Relaxed structures: MgSc14Hf

One point defect at a time was put into MgSc14Hf: Sc vacancy (site 3 of 5); Sc vacancy (site 4 of 5); Sc vacancy (site 5 of 5). The perfect cell has 32 atoms. Its lattice was held, and the atoms relaxed.

MgSc14Hf (P4/mmm), relaxed in r2SCAN:
{"group": "P4/mmm", "cell": {"a": 6.52, "c": 9.292}, "sites": [["Hf", "1d", 0.5, 0.5, 0.5], ["Mg", "1b", 0, 0, 0.5], ["Sc", "1a", 0, 0, 0], ["Sc", "1c", 0.5, 0.5, 0], ["Sc", "2e", 0, 0.5, 0.5], ["Sc", "2f", 0, 0.5, 0], ["Sc", "8r", 0.2554, 0.2554, 0.2537]]}

MgSc14Hf (P4/mmm), relaxed in PBEsol:
{"group": "P4/mmm", "cell": {"a": 6.42, "c": 9.054}, "sites": [["Hf", "1d", 0.5, 0.5, 0.5], ["Mg", "1b", 0, 0, 0.5], ["Sc", "1a", 0, 0, 0], ["Sc", "1c", 0.5, 0.5, 0], ["Sc", "2e", 0, 0.5, 0.5], ["Sc", "2f", 0, 0.5, 0], ["Sc", "8r", 0.2558, 0.2558, 0.2523]]}

A neutral Sc vacancy (site 3 of 5) in MgSc14Hf (P4/mmm), 32-atom cell, relaxed in r2SCAN:
{"group": "Fmmm", "cell": {"a": 13.04, "b": 13.04, "c": 18.585}, "sites": [["Hf", "8h", 0, 0.2404, 0.5], ["Mg", "8g", 0.2461, 0, 0.5], ["Sc", "4b", 0, 0, 0.5], ["Sc", "8c", 0, 0.25, 0.25], ["Sc", "8d", 0.25, 0, 0.25], ["Sc", "8e", 0.25, 0.25, 0], ["Sc", "8f", 0.25, 0.25, 0.25], ["Sc", "8i", 0, 0, 0.2494], ["Sc", "32p", 0.1228, 0.1249, 0.1201], ["Sc", "32p", 0.1229, 0.1294, 0.3774]]}

A neutral Sc vacancy (site 3 of 5) in MgSc14Hf (P4/mmm), 32-atom cell, relaxed in PBEsol:
{"group": "Fmmm", "cell": {"a": 12.84, "b": 12.84, "c": 18.109}, "sites": [["Hf", "8h", 0, 0.2418, 0.5], ["Mg", "8g", 0.2481, 0, 0.5], ["Sc", "4b", 0, 0, 0.5], ["Sc", "8c", 0, 0.25, 0.25], ["Sc", "8d", 0.25, 0, 0.25], ["Sc", "8e", 0.25, 0.25, 0], ["Sc", "8f", 0.25, 0.25, 0.25], ["Sc", "8i", 0, 0, 0.2503], ["Sc", "32p", 0.1224, 0.1258, 0.1215], ["Sc", "32p", 0.123, 0.1291, 0.3769]]}

A neutral Sc vacancy (site 4 of 5) in MgSc14Hf (P4/mmm), 32-atom cell, relaxed in r2SCAN:
{"group": "Fmmm", "cell": {"a": 13.04, "b": 13.04, "c": 18.585}, "sites": [["Hf", "8c", 0, 0.25, 0.25], ["Mg", "8d", 0.25, 0, 0.25], ["Sc", "4b", 0, 0, 0.5], ["Sc", "8e", 0.25, 0.25, 0], ["Sc", "8f", 0.25, 0.25, 0.25], ["Sc", "8g", 0.242, 0, 0], ["Sc", "8h", 0, 0.2418, 0], ["Sc", "8i", 0, 0, 0.2541], ["Sc", "32p", 0.1228, 0.1302, 0.3758], ["Sc", "32p", 0.124, 0.127, 0.1309]]}

A neutral Sc vacancy (site 4 of 5) in MgSc14Hf (P4/mmm), 32-atom cell, relaxed in PBEsol:
{"group": "Fmmm", "cell": {"a": 12.84, "b": 12.84, "c": 18.109}, "sites": [["Hf", "8c", 0, 0.25, 0.25], ["Mg", "8d", 0.25, 0, 0.25], ["Sc", "4b", 0, 0, 0.5], ["Sc", "8e", 0.25, 0.25, 0], ["Sc", "8f", 0.25, 0.25, 0.25], ["Sc", "8g", 0.2462, 0, 0], ["Sc", "8h", 0, 0.2467, 0], ["Sc", "8i", 0, 0, 0.2531], ["Sc", "32p", 0.123, 0.1295, 0.3757], ["Sc", "32p", 0.1233, 0.127, 0.1289]]}

A neutral Sc vacancy (site 5 of 5) in MgSc14Hf (P4/mmm), 32-atom cell, relaxed in r2SCAN:
31
Lattice="-6.5198 6.5198 0 -6.5198 -6.5198 0 6.5198 0 9.2924" pbc="T T T"
Sc -3.237 -0.036 0.048
Sc -6.556 3.283 0.048
Sc -9.759 -3.239 0.054
Sc -6.527 -0.007 0.056
Sc -8.17 -1.65 2.386
Sc -4.839 -1.742 2.363
Sc -1.68 -1.68 2.353
Sc -8.262 1.681 2.363
Sc -4.849 1.671 2.357
Sc -1.61 1.652 2.37
Sc -4.868 4.91 2.37
Mg -6.542 -0.022 4.613
Sc -3.269 -0.025 4.619
Sc 3.176 0.052 4.64
Sc 0.052 3.176 4.64
Sc -6.545 3.25 4.619
Hf -3.224 3.296 4.616
Mg -0.037 -0.037 4.681
Hf -3.196 -3.196 4.759
Sc -1.667 -4.858 6.93
Sc -4.858 -1.667 6.93
Sc -1.671 -1.67 6.944
Sc 1.675 -1.651 6.917
Sc -4.851 1.668 6.895
Sc -1.651 1.675 6.917
Sc -1.655 4.865 6.881
Sc 1.669 1.669 7.012
Sc -0.01 -3.235 9.242
Sc -6.52 -0.001 9.234
Sc -3.235 -0.01 9.242
Sc -3.268 3.252 9.236

A neutral Sc vacancy (site 5 of 5) in MgSc14Hf (P4/mmm), 32-atom cell, relaxed in PBEsol:
31
Lattice="-6.4202 6.4202 0 -6.4202 -6.4202 0 6.4202 0 9.0544" pbc="T T T"
Sc -9.612 -3.191 0.042
Sc -6.426 -0.006 0.046
Sc -3.195 -0.028 0.033
Sc -6.448 3.225 0.033
Sc -4.768 -1.697 2.294
Sc -1.656 -1.656 2.279
Sc -8.047 -1.627 2.308
Sc -4.785 1.635 2.284
Sc -1.624 1.637 2.297
Sc -8.118 1.652 2.294
Sc -4.783 4.796 2.297
Mg -6.439 -0.019 4.5
Sc -3.217 -0.022 4.502
Mg -0.021 -0.021 4.538
Sc 3.143 0.044 4.523
Sc 0.044 3.143 4.523
Sc -6.442 3.203 4.502
Hf -3.179 3.241 4.499
Hf -3.156 -3.156 4.621
Sc -4.778 1.642 6.724
Sc -1.632 4.788 6.731
Sc -1.637 -4.778 6.771
Sc -4.778 -1.637 6.771
Sc -1.643 -1.643 6.78
Sc 1.649 -1.632 6.752
Sc -1.632 1.649 6.752
Sc 1.651 1.651 6.835
Sc -0.006 -3.194 9.017
Sc -6.423 -0.002 9.021
Sc -3.194 -0.006 9.017
Sc -3.215 3.205 9.002
